Relaxed structures: Zr3Ti2S10

Sheets with different numbers of layers were taken from layered Zr3Ti2S10, stacked as in the bulk. Each sheet stands free in vacuum, and its atoms and in-plane lattice relaxed.

Zr3Ti2S10 (C2/m), relaxed in r2SCAN+D3(BJ):
{"group": "C2/m", "cell": {"a": 13.152, "b": 3.575, "c": 13.639, "beta": 92.88}, "sites": [["S", "4i", 0.0326, 0, 0.1872], ["S", "4i", 0.0746, 0.5, 0.6071], ["S", "4i", 0.1354, 0.5, 0.9805], ["S", "4i", 0.1726, 0, 0.4194], ["S", "4i", 0.2371, 0, 0.7711], ["Ti", "4i", 0.2005, 0, 0.5935], ["Zr", "2a", 0, 0, 0], ["Zr", "4i", 0.1028, 0.5, 0.7929]]}

A sheet of Zr3Ti2S10 (C2/m), 1 layer, relaxed in rVV10:
15
Lattice="3.6136 -0.0009 0 -1.8101 15.5813 0 0 0 15.9615" pbc="T T F"
S 1.807 1.103 6.517
S 0 10.214 6.518
S 1.803 13.465 6.476
S 0.003 4.329 6.573
S 1.8 7.248 6.611
Ti 1.778 9.26 7.911
Zr -0.004 12.359 7.941
Zr 0 0 7.981
Zr 1.808 3.222 8.02
Ti 0.025 6.321 8.051
S 1.803 5.367 9.444
S 0.003 8.333 9.351
S 1.8 11.251 9.389
S -0.003 14.478 9.445
S 0.001 2.115 9.486

A sheet of Zr3Ti2S10 (C2/m), 1 layer, relaxed in r2SCAN+D3(BJ):
15
Lattice="3.5843 -0.0007 0 -1.7945 15.4677 0 0 0 15.9615" pbc="T T F"
S 1.792 1.099 6.537
S 0.001 10.135 6.538
S 1.788 13.369 6.489
S 0.004 4.297 6.592
S 1.786 7.199 6.627
Ti 1.762 9.196 7.927
Zr -0.003 12.267 7.932
Zr 0 0 7.981
Zr 1.793 3.2 8.029
Ti 0.028 6.271 8.034
S 0.003 8.268 9.334
S 1.789 5.332 9.424
S 1.786 11.17 9.37
S -0.002 14.368 9.424
S 0.002 2.098 9.473

A sheet of Zr3Ti2S10 (C2/m), 2 layers, relaxed in rVV10:
30
Lattice="3.6128 -0.0005 0 -1.8078 15.5804 0 0 0 21.7641" pbc="T T F"
S 1.808 1.092 6.463
S 0.003 4.353 6.535
S 1.806 13.435 6.471
S 1.805 7.261 6.644
S 0.002 10.192 6.57
Zr -1.807 15.577 7.937
Zr 1.808 3.216 7.954
Ti 1.791 9.257 7.979
Zr -0.001 12.354 7.956
Ti 0.01 6.316 8.066
S 0.002 2.115 9.427
S 1.807 5.325 9.434
S 0.003 8.307 9.405
S 1.804 11.266 9.422
S 0 14.502 9.421
S 1.81 1.191 12.342
S 1.808 7.133 12.33
S 0 10.343 12.337
S 1.807 13.536 12.343
S -0.001 4.151 12.359
Ti -0.009 6.142 13.698
Zr 0.002 0.104 13.808
Ti 1.823 3.2 13.785
Zr 1.806 9.242 13.81
Zr 0 12.461 13.827
S 1.809 5.197 15.12
S 0 2.266 15.194
S -0.001 8.105 15.229
S 1.807 11.366 15.301
S 0.001 14.603 15.293

A sheet of Zr3Ti2S10 (C2/m), 2 layers, relaxed in r2SCAN+D3(BJ) (doubtful):
30
Lattice="3.5805 -0.0001 0 -1.79 15.448 0 0 0 21.7641" pbc="T T F"
S 1.791 1.085 6.48
S 1.791 13.318 6.481
S 0.001 4.314 6.554
S 0.001 10.097 6.584
S 1.791 7.196 6.658
Zr 0.001 12.244 7.948
Zr -1.789 15.441 7.933
Zr 1.791 3.187 7.964
Ti 1.79 9.176 7.985
Ti 0.002 6.255 8.055
S 0.001 2.092 9.413
S 1.791 5.283 9.414
S 0.001 8.233 9.383
S 1.791 11.167 9.4
S 0.001 14.372 9.398
S 1.792 1.185 12.364
S 0.001 4.119 12.381
S 1.792 7.07 12.35
S 0.002 10.26 12.351
S 1.792 13.428 12.366
Ti 0.001 6.097 13.709
Zr 0.002 0.109 13.816
Ti 1.794 3.176 13.779
Zr 1.792 9.165 13.8
Zr 0.002 12.359 13.831
S 1.792 5.156 15.106
S 0.001 2.255 15.18
S 0.002 8.039 15.21
S 1.792 11.267 15.284
S 0.002 14.482 15.283
